Crystal record: YSc3In2P3N3 (C2/m)

YSc3In2P3N3 was derived from YSc3In2N6 (C2/m; itself made from ScN by substitution) by replacing 50% of the N by P in an ordered pattern.

We optimised the atoms and lattice with plane-wave PBEsol in GPAW, keeping the symmetry. We then ran LAK (VASP) on the result. For comparison we relaxed it with the machine-learned potential MACE-MPA-0.

Computing times, on virtual CPUs of a shared server
Method | k-points | One run
PBEsol (GPAW) | 8×8×5 | 23 min on 8 CPUs
LAK (VASP) | 8×8×5 | not given
MACE-MPA-0 | n/a | under 1 s on 1 CPU
One run is the wall time to compute the 12-atom cell from scratch, at fixed geometry with those k-points, plus any analysis of its bands, orbitals and charges, which differs between methods.

A machine-learned potential finds that this structure, once disturbed, distorts and gains at least 80 meV per atom. The formation energy's elemental references include orthorhombic P.

The crystal is monoclinic (C2/m). Its primitive cell in fractional coordinates:
a, b, c = 6.286, 6.286, 7.203 Å; α, β, γ = 100.47°, 100.47°, 47.97°
P 0 0 0.5
P 0.6775 0.6775 0.8142
P 0.3225 0.3225 0.1858
N 0 0 0
N 0.6311 0.6311 0.2909
N 0.3689 0.3689 0.7091
Sc 0.21 0.21 0.7909
Sc 0.79 0.79 0.2091
Sc 0.5 0.5 0.5
Y 0.5 0.5 0
In 0.1225 0.1225 0.2551
In 0.8775 0.8775 0.7449

Y has 4 N at 2.32 to 2.56 and 2 P at 2.65 Å; In has 3 N at 2.08 to 2.57 and 2 P at 2.45 to 2.47 Å.

Property | PBEsol | MACE-MPA-0 | LAK
Band gap (eV) | 0.13 | n/a | 0.69
Formation energy (eV/atom) | −0.857 | −0.820 | n/a
Volume per atom (Å³) | 17.27 | 17.63 | n/a

The PBEsol gap is so narrow that the bands may be crossed or inverted.

At 0 K, MACE-MPA-0 finds it unstable, with imaginary vibration at the zone centre (down to 158i cm⁻¹).